Relaxed structures: SiC2N4

In SiC2N4, every N atom was replaced by P or As. Each began in the structure of SiC2N4, and the atoms and the lattice relaxed within its symmetry.

SiC2N4 (Pn-3m), relaxed in LDA (Quantum ESPRESSO):
{"group": "Pn-3m", "origin": 2, "cell": {"a": 6.633}, "sites": [["C", "4c", 0, 0, 0.5], ["N", "8e", 0.1046, 0.1046, 0.3954], ["Si", "2a", 0.25, 0.25, 0.25]]}

SiC2N4 (Pn-3m), relaxed in r2SCAN+SOC (our DFT code):
{"group": "Pn-3m", "origin": 2, "cell": {"a": 6.641}, "sites": [["C", "4c", 0, 0, 0.5], ["N", "8e", 0.1043, 0.1043, 0.3957], ["Si", "2a", 0.25, 0.25, 0.25]]}

SiC2P4 (Pn-3m), unstable to distortion according to a learned potential, relaxed in PBEsol (our DFT code):
{"group": "Pn-3m", "origin": 2, "cell": {"a": 9.024}, "sites": [["C", "4c", 0, 0, 0.5], ["P", "8e", 0.1045, 0.1045, 0.3955], ["Si", "2a", 0.25, 0.25, 0.25]]}

SiC2P4 (Pn-3m), unstable to distortion according to a learned potential, relaxed in LDA (Quantum ESPRESSO):
{"group": "Pn-3m", "origin": 2, "cell": {"a": 8.846}, "sites": [["C", "4c", 0, 0, 0.5], ["P", "8e", 0.1057, 0.1057, 0.3943], ["Si", "2a", 0.25, 0.25, 0.25]]}

SiC2P4 (Pn-3m), unstable to distortion according to a learned potential, relaxed in r2SCAN+SOC (our DFT code):
{"group": "Pn-3m", "origin": 2, "cell": {"a": 8.86}, "sites": [["C", "4c", 0, 0, 0.5], ["P", "8e", 0.1056, 0.1056, 0.3944], ["Si", "2a", 0.25, 0.25, 0.25]]}

SiC2P4 (Pn-3m), unstable to distortion according to a learned potential, relaxed in MS0 (VASP):
{"group": "Pn-3m", "origin": 2, "cell": {"a": 8.803}, "sites": [["C", "4c", 0, 0, 0.5], ["P", "8e", 0.1057, 0.1057, 0.3943], ["Si", "2a", 0.25, 0.25, 0.25]]}

SiC2As4 (Pn-3m), unstable to distortion according to a learned potential, relaxed in PBEsol (our DFT code):
{"group": "Pn-3m", "origin": 2, "cell": {"a": 9.891}, "sites": [["As", "8e", 0.1022, 0.1022, 0.3978], ["C", "4c", 0, 0, 0.5], ["Si", "2a", 0.25, 0.25, 0.25]]}

SiC2As4 (Pn-3m), unstable to distortion according to a learned potential, relaxed in LDA (Quantum ESPRESSO):
{"group": "Pn-3m", "origin": 2, "cell": {"a": 9.845}, "sites": [["As", "8e", 0.1028, 0.1028, 0.3972], ["C", "4c", 0, 0, 0.5], ["Si", "2a", 0.25, 0.25, 0.25]]}

SiC2As4 (Pn-3m), unstable to distortion according to a learned potential, relaxed in r2SCAN+SOC (our DFT code):
{"group": "Pn-3m", "origin": 2, "cell": {"a": 9.929}, "sites": [["As", "8e", 0.1014, 0.1014, 0.3986], ["C", "4c", 0, 0, 0.5], ["Si", "2a", 0.25, 0.25, 0.25]]}

SiC2As4 (Pn-3m), unstable to distortion according to a learned potential, relaxed in MS0 (VASP):
{"group": "Pn-3m", "origin": 2, "cell": {"a": 9.97}, "sites": [["As", "8e", 0.1015, 0.1015, 0.3985], ["C", "4c", 0, 0, 0.5], ["Si", "2a", 0.25, 0.25, 0.25]]}
